Relaxed structures: ScTaGa2As2

Biaxial strain was applied to ScTaGa2As2 in the (100) plane. Positive strain is tensile. Indices refer to the conventional cell of the ordered crystal (F222). The atoms and the rest of the lattice relaxed, so that the only stress is the imposed one.

ScTaGa2As2 (F222), +0.5% biaxial strain in the (100) plane, relaxed in PBEsol (GPAW):
{"group": "F222", "cell": {"a": 5.07, "b": 8.797, "c": 9.01}, "sites": [["As", "8i", 0.25, 0.0911, 0.25], ["Ga", "8f", 0, 0.1667, 0], ["Sc", "4d", 0.25, 0.25, 0.75], ["Ta", "4b", 0, 0, 0.5]]}

ScTaGa2As2 (F222), +1% biaxial strain in the (100) plane, relaxed in PBEsol (GPAW):
{"group": "F222", "cell": {"a": 5.055, "b": 8.841, "c": 9.055}, "sites": [["As", "8i", 0.25, 0.0913, 0.25], ["Ga", "8f", 0, 0.1664, 0], ["Sc", "4d", 0.25, 0.25, 0.75], ["Ta", "4b", 0, 0, 0.5]]}

ScTaGa2As2 (F222), +1.5% biaxial strain in the (100) plane, relaxed in PBEsol (GPAW):
{"group": "F222", "cell": {"a": 5.04, "b": 8.885, "c": 9.1}, "sites": [["As", "8i", 0.25, 0.0916, 0.25], ["Ga", "8f", 0, 0.1661, 0], ["Sc", "4d", 0.25, 0.25, 0.75], ["Ta", "4b", 0, 0, 0.5]]}

ScTaGa2As2 (F222), +1.5% biaxial strain in the (100) plane, other dimensions held, relaxed in PBEsol (GPAW):
{"group": "F222", "cell": {"a": 5.085, "b": 8.885, "c": 9.1}, "sites": [["As", "8i", 0.25, 0.0913, 0.25], ["Ga", "8f", 0, 0.1664, 0], ["Sc", "4d", 0.25, 0.25, 0.75], ["Ta", "4b", 0, 0, 0.5]]}
